Crystal record: InSbV2O8 (P2)

This crystal was modelled from BiVO4 (C2) by replacing 50% of the Bi by Sb in an ordered pattern, then replacing Bi by In.

Method
The geometry is from HSE06 (our DFT code, 420 eV cutoff) under symmetry constraints. Values from r2SCAN (our DFT code) and the machine-learned potential PET-MAD-S 1.6 follow a separate relaxation.

Computing times, on virtual CPUs of a shared AMD EPYC server
Method | k-points | One run
HSE06 (our DFT code) | 3×3×3 | 90 s on 1 CPU
r2SCAN (our DFT code) | 5×4×4 | 88 s on 1 CPU
LAK (VASP) | 5×4×4 | not given
B3PW91 (VASP) | 3×3×2 | not given
PET-MAD-S 1.6 | n/a | under 1 s on 1 CPU
One run is the wall time to compute the 12-atom cell from scratch, at fixed geometry with those k-points, plus any analysis of its bands, orbitals and charges, which differs between methods. Semilocal runs correct the energies, forces and stresses of HSE06 (our DFT code) for a coarse k-mesh, and a single run's time leaves them out.

An atom moved by 0.9 Å as the cell relaxed, so its bonds may not be those that it was built with. The cell's proportions changed by 25% as it relaxed. Spin-orbit coupling is left out of the properties listed below, though the crystal holds Sb. The HSE06 k-mesh is coarse, which can put its gap about 0.05 eV off.

Structure
The crystal is monoclinic (P2). Its primitive cell in POSCAR format:
InSbV2O8
1.0
0 -0.5235 5.499
-6.7462 0 0
0 -6.3967 -0.3731
O V Sb In
8 2 1 1
Direct
0.7837 0.2149 0.3932
0.2618 0.7797 0.9299
0.2163 0.2149 0.6068
0.7382 0.7797 0.0701
0.1192 0.9274 0.3073
0.5762 0.4988 0.7867
0.8808 0.9274 0.6927
0.4238 0.4988 0.2133
0 0.0699 0.5
0.5 0.6362 0
0 0.9742 0
0.5 0.382 0.5

Properties
Property | HSE06 | r2SCAN | PET-MAD-S 1.6
Band gap (eV) | 3.36 | 2.36 | n/a
Formation energy (eV/atom) | −1.964 | −2.056 | n/a
Volume per atom (Å³) | 19.88 | 18.98 | 18.97
Bulk modulus (GPa) | n/a | n/a | 12

In HSE06 the gap is indirect. Local-orbital LDA in the program CP2K disagrees on the volume per atom, giving 17.05 Å³.

Stability
At 0 K, HSE06 finds no imaginary vibration at the zone centre, though PBEsol in the program VASP finds a vibration that is very soft or unstable.